Relaxed structures: HfTi3Si4

In HfTi3Si4, one Hf atom in 4 was replaced by Sc, Zr or W. All runs used one cell of 32 atoms, in which the atoms and the lattice relaxed.

Sc substituting for Hf in HfTi3Si4 (Pm), 1 in 4, relaxed in PBE (VASP):
32
Lattice="-5.0494 0 6.6361 5.115 0 6.6863 5.0822 7.3497 0.0251" pbc="T T T"
Ti 0.648 1.837 1.171
Ti 3.205 3.677 2.159
Si 0.729 0.005 2.98
Si 0.729 3.67 2.98
Si -0.707 1.837 3.593
Si 4.373 5.513 3.612
Sc 1.906 1.837 4.518
Hf 1.905 5.516 4.516
Hf 6.987 5.508 4.541
Ti -0.621 3.682 5.487
Ti 4.472 3.677 5.515
Ti 4.461 7.342 5.512
Si -3.246 0.001 6.431
Si 1.839 0.002 6.45
Si 1.839 3.673 6.45
Si 6.919 3.673 6.481
Si -1.743 1.837 6.968
Si 3.335 1.837 6.993
Si 3.331 5.51 6.996
Si 8.413 5.514 7.021
Ti 0.687 1.837 7.841
Ti 0.68 5.513 7.836
Ti 5.762 5.511 7.861
Ti 3.231 3.676 8.832
Ti 3.238 7.347 8.821
Ti 8.313 7.349 8.857
Si 0.756 0.001 9.632
Si 0.756 3.674 9.632
Si -0.68 1.837 10.252
Si 4.405 5.511 10.273
Hf 1.938 1.837 11.173
Ti 4.505 7.347 12.176

Zr substituting for Hf in HfTi3Si4 (Pm), 1 in 4, relaxed in PBE (VASP):
32
Lattice="-5.0542 0 6.6285 5.1166 0 6.6762 5.0854 7.3588 0.0238" pbc="T T T"
Ti 0.652 1.84 1.171
Ti 3.203 3.681 2.164
Si 0.718 3.684 2.963
Si 5.803 7.354 2.987
Si -0.713 1.84 3.584
Si 4.373 5.516 3.61
Zr 1.905 1.84 4.507
Hf 1.904 5.52 4.508
Hf 6.989 5.518 4.532
Ti -0.62 3.683 5.479
Ti 4.473 3.681 5.506
Ti 4.465 7.355 5.503
Si -3.248 0.001 6.422
Si 1.837 3.683 6.449
Si 6.923 3.679 6.47
Si 6.922 7.355 6.473
Si -1.747 1.84 6.962
Si 3.336 1.84 6.99
Si 3.335 5.519 6.987
Si 8.42 5.52 7.01
Ti 0.686 1.84 7.824
Ti 0.681 5.519 7.822
Ti 5.767 5.519 7.846
Ti 3.231 3.681 8.822
Ti 3.235 7.357 8.817
Ti 8.317 7.357 8.846
Si 0.756 0 9.617
Si 0.756 3.68 9.617
Si -0.671 1.84 10.236
Si 4.404 5.522 10.262
Hf 1.938 1.84 11.161
Ti 4.504 7.358 12.158

W substituting for Hf in HfTi3Si4 (Pm), 1 in 4, relaxed in PBE (VASP):
32
Lattice="-5.0389 0 6.5761 5.0673 0 6.5978 5.0531 7.3476 0.0108" pbc="T T T"
Ti 0.658 1.837 1.162
Ti 3.166 3.673 2.149
Si 0.727 0.024 2.964
Si 0.727 3.65 2.964
Si -0.689 1.837 3.58
Si 4.351 5.522 3.56
W 1.871 1.837 4.465
Hf 1.894 5.515 4.451
Hf 6.947 5.507 4.462
Ti -0.627 0 5.433
Ti -0.627 3.673 5.433
Ti 4.423 3.677 5.43
Si 1.809 0.03 6.335
Si 1.809 3.644 6.335
Si 6.867 3.682 6.388
Si 1.814 7.34 6.377
Si -1.768 1.837 6.904
Si 3.297 1.837 6.882
Si 3.297 5.496 6.912
Si 8.35 5.525 6.923
Ti 0.645 1.837 7.726
Ti 0.67 5.503 7.745
Ti 5.723 5.518 7.755
Ti -1.873 0.001 8.726
Ti 3.2 0.026 8.722
Ti 3.2 3.648 8.722
Si 0.71 0.013 9.52
Si 0.71 3.661 9.52
Si 4.365 5.499 10.147
Si -0.774 1.837 10.176
Hf 1.891 1.837 11.05
Ti 4.437 7.344 12.017
